Relaxed structures: AgCu

Films of AgCu with (110) faces were cut to different thicknesses. Each has the bulk's composition, and bare surfaces. The in-plane lattice was held at the bulk's, and all atoms relaxed.

AgCu (P4/mmm), relaxed in r2SCAN:
{"group": "P4/mmm", "cell": {"a": 2.848, "c": 17.722}, "sites": [["Ag", "1d", 0.5, 0.5, 0.5], ["Ag", "2g", 0, 0, 0.3807], ["Ag", "2h", 0.5, 0.5, 0.2613], ["Cu", "1a", 0, 0, 0], ["Cu", "2g", 0, 0, 0.16], ["Cu", "2h", 0.5, 0.5, 0.0802]]}

AgCu (P4/mmm), relaxed in PBEsol:
{"group": "P4/mmm", "cell": {"a": 2.818, "c": 17.632}, "sites": [["Ag", "1d", 0.5, 0.5, 0.5], ["Ag", "2g", 0, 0, 0.382], ["Ag", "2h", 0.5, 0.5, 0.2637], ["Cu", "1a", 0, 0, 0], ["Cu", "2g", 0, 0, 0.1626], ["Cu", "2h", 0.5, 0.5, 0.0813]]}

AgCu (P4/mmm), relaxed in r2SCAN+D4:
{"group": "P4/mmm", "cell": {"a": 2.834, "c": 17.631}, "sites": [["Ag", "1d", 0.5, 0.5, 0.5], ["Ag", "2g", 0, 0, 0.3808], ["Ag", "2h", 0.5, 0.5, 0.2615], ["Cu", "1a", 0, 0, 0], ["Cu", "2g", 0, 0, 0.1602], ["Cu", "2h", 0.5, 0.5, 0.0803]]}

The (110) surface of AgCu (P4/mmm), 4.1 Å film, relaxed in r2SCAN:
20
Lattice="17.7232 0 0 0 4.0271 0 0 0 15.0397" pbc="T T F"
Cu 1.307 0 6.258
Cu 16.416 0 6.258
Ag 4.529 0 6.513
Ag 8.862 0 6.549
Ag 13.194 0 6.513
Ag 6.705 2.014 6.559
Ag 11.018 2.014 6.559
Cu 0 2.014 6.692
Cu 2.637 2.014 6.737
Cu 15.086 2.014 6.737
Cu 0 0 8.347
Cu 2.637 0 8.303
Cu 15.086 0 8.303
Ag 6.705 0 8.481
Ag 11.018 0 8.481
Ag 4.529 2.014 8.526
Ag 8.862 2.014 8.49
Ag 13.194 2.014 8.526
Cu 1.307 2.014 8.781
Cu 16.416 2.014 8.781

The (110) surface of AgCu (P4/mmm), 4.1 Å film, relaxed in PBEsol:
20
Lattice="17.6324 0 0 0 3.9855 0 0 0 15.0397" pbc="T T F"
Cu 1.315 0 6.275
Cu 16.318 0 6.275
Ag 4.539 0 6.527
Ag 13.093 0 6.527
Ag 8.816 0 6.56
Ag 6.683 1.993 6.567
Ag 10.949 1.993 6.567
Cu 0 1.993 6.692
Cu 2.658 1.993 6.732
Cu 14.975 1.993 6.732
Cu 0 0 8.348
Cu 2.658 0 8.307
Cu 14.975 0 8.307
Ag 6.683 0 8.472
Ag 10.949 0 8.472
Ag 4.539 1.993 8.513
Ag 8.816 1.993 8.48
Ag 13.093 1.993 8.513
Cu 1.315 1.993 8.765
Cu 16.318 1.993 8.765

The (110) surface of AgCu (P4/mmm), 4.1 Å film, relaxed in r2SCAN+D4:
20
Lattice="17.6306 0 0 0 4.0086 0 0 0 15.0397" pbc="T T F"
Cu 1.306 0 6.247
Cu 16.325 0 6.247
Ag 4.507 0 6.505
Ag 8.815 0 6.544
Ag 13.123 0 6.505
Ag 6.667 2.004 6.553
Ag 10.963 2.004 6.553
Cu 0 2.004 6.7
Cu 2.626 2.004 6.737
Cu 15.004 2.004 6.737
Cu 0 0 8.339
Cu 2.626 0 8.303
Cu 15.004 0 8.303
Ag 6.667 0 8.486
Ag 10.963 0 8.486
Ag 4.507 2.004 8.535
Ag 8.815 2.004 8.495
Ag 13.123 2.004 8.535
Cu 1.306 2.004 8.792
Cu 16.325 2.004 8.792

The (110) surface of AgCu (P4/mmm), 6.1 Å film, relaxed in r2SCAN:
30
Lattice="17.7232 0 0 0 4.0271 0 0 0 17.0793" pbc="T T F"
Ag 4.551 0 6.487
Ag 13.173 0 6.487
Cu 0 2.014 6.537
Ag 6.716 2.014 6.54
Ag 11.007 2.014 6.54
Cu 1.422 0 6.576
Ag 8.862 0 6.562
Cu 16.301 0 6.576
Cu 2.796 2.014 6.62
Cu 14.927 2.014 6.62
Cu 0 0 8.54
Cu 2.867 0 8.54
Ag 6.716 0 8.54
Ag 11.007 0 8.54
Cu 14.857 0 8.54
Cu 1.385 2.014 8.54
Ag 4.658 2.014 8.54
Ag 8.862 2.014 8.54
Ag 13.065 2.014 8.54
Cu 16.339 2.014 8.54
Cu 1.422 0 10.504
Ag 8.862 0 10.517
Cu 16.301 0 10.504
Cu 0 2.014 10.542
Cu 2.796 2.014 10.459
Ag 6.716 2.014 10.539
Ag 11.007 2.014 10.539
Cu 14.927 2.014 10.459
Ag 4.551 0 10.593
Ag 13.173 0 10.593

The (110) surface of AgCu (P4/mmm), 6.1 Å film, relaxed in PBEsol:
30
Lattice="17.6324 0 0 0 3.9855 0 0 0 17.0793" pbc="T T F"
Ag 4.579 0 6.513
Ag 13.053 0 6.513
Cu 1.433 0 6.592
Ag 8.816 0 6.576
Cu 16.199 0 6.592
Cu 0 1.993 6.553
Cu 2.827 1.993 6.638
Ag 6.708 1.993 6.556
Ag 10.924 1.993 6.556
Cu 14.805 1.993 6.638
Cu 0 0 8.54
Cu 2.891 0 8.54
Ag 6.709 0 8.54
Ag 10.924 0 8.54
Cu 14.741 0 8.54
Cu 1.395 1.993 8.54
Ag 4.677 1.993 8.54
Ag 8.816 1.993 8.54
Ag 12.956 1.993 8.54
Cu 16.238 1.993 8.54
Cu 2.827 1.993 10.441
Cu 14.805 1.993 10.441
Cu 1.433 0 10.487
Ag 8.816 0 10.504
Cu 16.199 0 10.487
Cu 0 1.993 10.526
Ag 6.708 1.993 10.523
Ag 10.924 1.993 10.523
Ag 4.579 0 10.566
Ag 13.053 0 10.566

The (110) surface of AgCu (P4/mmm), 6.1 Å film, relaxed in r2SCAN+D4:
30
Lattice="17.6306 0 0 0 4.0086 0 0 0 17.0793" pbc="T T F"
Ag 4.54 0 6.483
Ag 13.09 0 6.483
Cu 0 2.004 6.541
Ag 6.687 2.004 6.531
Ag 10.943 2.004 6.531
Cu 1.419 0 6.579
Ag 8.815 0 6.551
Cu 16.212 0 6.579
Cu 2.792 2.004 6.622
Cu 14.838 2.004 6.622
Cu 0 0 8.54
Cu 2.863 0 8.54
Ag 6.69 0 8.54
Ag 10.941 0 8.54
Cu 14.767 0 8.54
Cu 1.384 2.004 8.54
Ag 4.646 2.004 8.54
Ag 8.815 2.004 8.54
Ag 12.984 2.004 8.54
Cu 16.247 2.004 8.54
Cu 1.419 0 10.5
Ag 8.815 0 10.528
Cu 16.212 0 10.5
Cu 0 2.004 10.538
Cu 2.792 2.004 10.458
Ag 6.687 2.004 10.549
Ag 10.943 2.004 10.549
Cu 14.838 2.004 10.458
Ag 4.54 0 10.597
Ag 13.09 0 10.597

The (110) surface of AgCu (P4/mmm), 8.2 Å film, relaxed in r2SCAN:
40
Lattice="17.7232 0 0 0 4.0271 0 0 0 19.119" pbc="T T F"
Ag 4.565 0 6.488
Ag 8.862 0 6.527
Ag 13.158 0 6.488
Ag 6.736 2.014 6.519
Ag 10.987 2.014 6.519
Cu 1.385 0 6.553
Cu 16.338 0 6.553
Cu 0 2.014 6.625
Cu 2.765 2.014 6.669
Cu 14.958 2.014 6.669
Cu 0 0 8.517
Cu 2.87 0 8.518
Ag 6.755 0 8.521
Ag 10.969 0 8.521
Cu 14.854 0 8.518
Ag 4.668 2.014 8.536
Ag 8.862 2.014 8.53
Ag 13.056 2.014 8.536
Cu 1.415 2.014 8.636
Cu 16.308 2.014 8.636
Cu 1.415 0 10.483
Cu 16.308 0 10.483
Ag 4.668 0 10.583
Ag 8.862 0 10.589
Ag 13.056 0 10.583
Cu 0 2.014 10.602
Cu 2.87 2.014 10.601
Ag 6.755 2.014 10.599
Ag 10.969 2.014 10.599
Cu 14.854 2.014 10.601
Cu 0 0 12.494
Cu 2.765 0 12.45
Cu 14.958 0 12.45
Ag 6.736 0 12.6
Ag 10.987 0 12.6
Cu 1.385 2.014 12.566
Ag 4.565 2.014 12.631
Ag 8.862 2.014 12.592
Ag 13.158 2.014 12.631
Cu 16.338 2.014 12.566

The (110) surface of AgCu (P4/mmm), 8.2 Å film, relaxed in PBEsol:
40
Lattice="17.6324 0 0 0 3.9855 0 0 0 19.119" pbc="T T F"
Ag 4.623 0 6.52
Ag 8.816 0 6.533
Ag 13.01 0 6.52
Ag 6.737 1.993 6.529
Ag 10.895 1.993 6.529
Cu 1.424 0 6.638
Cu 16.208 0 6.638
Cu 0 1.993 6.67
Cu 2.843 1.993 6.692
Cu 14.789 1.993 6.692
Ag 6.765 0 8.525
Ag 10.867 0 8.525
Ag 4.727 1.993 8.543
Ag 8.816 1.993 8.532
Ag 12.906 1.993 8.543
Cu 0 0 8.564
Cu 2.941 0 8.551
Cu 14.691 0 8.551
Cu 1.457 1.993 8.623
Cu 16.175 1.993 8.623
Cu 1.457 0 10.496
Cu 16.175 0 10.496
Ag 4.727 0 10.576
Ag 8.816 0 10.587
Ag 12.906 0 10.576
Cu 0 1.993 10.555
Cu 2.941 1.993 10.568
Ag 6.765 1.993 10.594
Ag 10.867 1.993 10.594
Cu 14.691 1.993 10.568
Cu 0 0 12.449
Cu 2.843 0 12.427
Cu 14.789 0 12.427
Cu 1.424 1.993 12.481
Cu 16.208 1.993 12.481
Ag 6.737 0 12.59
Ag 10.895 0 12.59
Ag 4.623 1.993 12.599
Ag 8.816 1.993 12.586
Ag 13.01 1.993 12.599

The (110) surface of AgCu (P4/mmm), 8.2 Å film, relaxed in r2SCAN+D4:
40
Lattice="17.6306 0 0 0 4.0086 0 0 0 19.119" pbc="T T F"
Ag 4.554 0 6.488
Ag 8.815 0 6.517
Ag 13.077 0 6.488
Ag 6.704 2.004 6.511
Ag 10.927 2.004 6.511
Cu 1.387 0 6.574
Cu 16.244 0 6.574
Cu 0 2.004 6.635
Cu 2.768 2.004 6.673
Cu 14.862 2.004 6.673
Cu 0 0 8.531
Cu 2.872 0 8.529
Ag 6.728 0 8.521
Ag 10.903 0 8.521
Cu 14.759 0 8.529
Ag 4.66 2.004 8.538
Ag 8.815 2.004 8.53
Ag 12.971 2.004 8.538
Cu 1.417 2.004 8.634
Cu 16.213 2.004 8.634
Cu 1.417 0 10.485
Cu 16.213 0 10.485
Ag 4.66 0 10.581
Ag 8.815 0 10.59
Ag 12.971 0 10.581
Cu 0 2.004 10.588
Cu 2.872 2.004 10.59
Ag 6.728 2.004 10.598
Ag 10.903 2.004 10.598
Cu 14.759 2.004 10.59
Cu 2.768 0 12.447
Cu 14.862 0 12.447
Cu 0 0 12.484
Cu 1.387 2.004 12.545
Cu 16.244 2.004 12.545
Ag 6.704 0 12.608
Ag 10.927 0 12.608
Ag 4.554 2.004 12.631
Ag 8.815 2.004 12.602
Ag 13.077 2.004 12.631
